Relaxed structures: Ta3AlC2

The amount of Zr in Ta3AlC2 was varied, by putting it in place of one Ta atom (3-fold site) in cells of 36 and 12 atoms. In each cell the atoms and the lattice relaxed.

Zr substituting for Ta (3-fold site) in Ta3AlC2 (P63/mmc), 5.56% Zr, relaxed in r2SCAN (VASP):
{"group": "P31m", "cell": {"a": 5.378, "c": 19.2}, "sites": [["Al", "3c", 0, 0.6439, 0.2514], ["Al", "3c", 0, 0.667, 0.7499], ["C", "1a", 0, 0, 0.5687], ["C", "1a", 0, 0, 0.9298], ["C", "2b", "1/3", "2/3", 0.5688], ["C", "2b", "1/3", "2/3", 0.9307], ["C", "3c", 0, 0.3317, 0.4324], ["C", "3c", 0, 0.3369, 0.0667], ["Ta", "1a", 0, 0, 0.3646], ["Ta", "2b", "1/3", "2/3", 0.1322], ["Ta", "2b", "1/3", "2/3", 0.368], ["Ta", "3c", 0, 0.3333, 0.6346], ["Ta", "3c", 0, 0.3337, 0.8651], ["Ta", "3c", 0, 0.6672, 0.5004], ["Ta", "3c", 0, 0.6688, 0.9993], ["Zr", "1a", 0, 0, 0.1379]]}

Zr substituting for Ta (3-fold site) in Ta3AlC2 (P63/mmc), 5.56% Zr, relaxed in PBEsol (Quantum ESPRESSO):
{"group": "P31m", "cell": {"a": 5.351, "c": 19.089}, "sites": [["Al", "3c", 0, 0.6475, 0.2514], ["Al", "3c", 0, 0.667, 0.7499], ["C", "1a", 0, 0, 0.5688], ["C", "1a", 0, 0, 0.9297], ["C", "2b", "1/3", "2/3", 0.5689], ["C", "2b", "1/3", "2/3", 0.9306], ["C", "3c", 0, 0.3318, 0.4323], ["C", "3c", 0, 0.3368, 0.0669], ["Ta", "1a", 0, 0, 0.3654], ["Ta", "2b", "1/3", "2/3", 0.1319], ["Ta", "2b", "1/3", "2/3", 0.3682], ["Ta", "3c", 0, 0.3332, 0.6342], ["Ta", "3c", 0, 0.3338, 0.8656], ["Ta", "3c", 0, 0.667, 0.5005], ["Ta", "3c", 0, 0.6684, 0.9992], ["Zr", "1a", 0, 0, 0.1369]]}

Zr substituting for Ta (3-fold site) in Ta3AlC2 (P63/mmc), 16.7% Zr, relaxed in r2SCAN (VASP):
12
Lattice="3.138 0 0 -1.569 2.7176 0 0 0 19.2174" pbc="T T T"
C 1.569 0.906 1.198
Zr 0 1.812 2.533
Al 0 0 4.904
Ta 0 1.812 7.127
C 1.569 0.906 8.356
Ta 0 0 9.652
C 0 1.812 10.967
Ta 1.569 0.906 12.207
Al 0 0 14.406
Ta 1.569 0.906 16.621
C 0 1.812 17.81
Ta 0 0 19.134

Zr substituting for Ta (3-fold site) in Ta3AlC2 (P63/mmc), 16.7% Zr, relaxed in PBEsol (Quantum ESPRESSO):
12
Lattice="3.1214 0 0 -1.5607 2.7032 0 0 0 19.1004" pbc="T T T"
C 1.561 0.901 1.198
Zr 0 1.802 2.507
Al 0 0 4.868
Ta 0 1.802 7.091
C 1.561 0.901 8.301
Ta 0 0 9.594
C 0 1.802 10.901
Ta 1.561 0.901 12.122
Al 0 0 14.318
Ta 1.561 0.901 16.528
C 0 1.802 17.705
Ta 0 0 19.018
